Relaxed structures: La2ScAlO6

Biaxial strain was applied to La2ScAlO6 in the (100) plane. Positive strain is tensile. The atoms and the rest of the lattice relaxed, so that the only stress is the imposed one.

La2ScAlO6 (I4/m), +0.5% biaxial strain in the (100) plane, relaxed in PBEsol (VASP):
{"group": "C2/m", "cell": {"a": 7.769, "b": 7.891, "c": 5.473, "beta": 134.71}, "sites": [["Al", "2b", 0, 0.5, 0], ["La", "4h", 0, 0.2504, 0.5], ["O", "4g", 0, 0.2599, 0], ["O", "4i", 0.182, 0.5, 0.8841], ["O", "4i", 0.203, 0, 0.5208], ["Sc", "2a", 0, 0, 0]]}

La2ScAlO6 (I4/m), +1% biaxial strain in the (100) plane, relaxed in PBEsol (VASP):
{"group": "C2/m", "cell": {"a": 7.768, "b": 7.931, "c": 5.453, "beta": 134.41}, "sites": [["Al", "2b", 0, 0.5, 0], ["La", "4h", 0, 0.2509, 0.5], ["O", "4g", 0, 0.2598, 0], ["O", "4i", 0.1814, 0.5, 0.8827], ["O", "4i", 0.2031, 0, 0.5213], ["Sc", "2a", 0, 0, 0]]}

La2ScAlO6 (I4/m), +1.5% biaxial strain in the (100) plane, relaxed in PBEsol (VASP):
{"group": "C2/m", "cell": {"a": 7.768, "b": 7.97, "c": 5.432, "beta": 134.12}, "sites": [["Al", "2b", 0, 0.5, 0], ["La", "4h", 0, 0.2515, 0.5], ["O", "4g", 0, 0.2596, 0], ["O", "4i", 0.1809, 0.5, 0.8813], ["O", "4i", 0.2032, 0, 0.5218], ["Sc", "2a", 0, 0, 0]]}

La2ScAlO6 (I4/m), +1.5% biaxial strain in the (100) plane, other dimensions held, relaxed in PBEsol (VASP):
{"group": "C2/m", "cell": {"a": 7.828, "b": 7.97, "c": 5.494, "beta": 134.57}, "sites": [["Al", "2b", 0, 0.5, 0], ["La", "4h", 0, 0.2507, 0.5], ["O", "4g", 0, 0.2598, 0], ["O", "4i", 0.1811, 0.5, 0.4803], ["O", "4i", 0.2023, 0, 0.8835], ["Sc", "2a", 0, 0, 0]]}
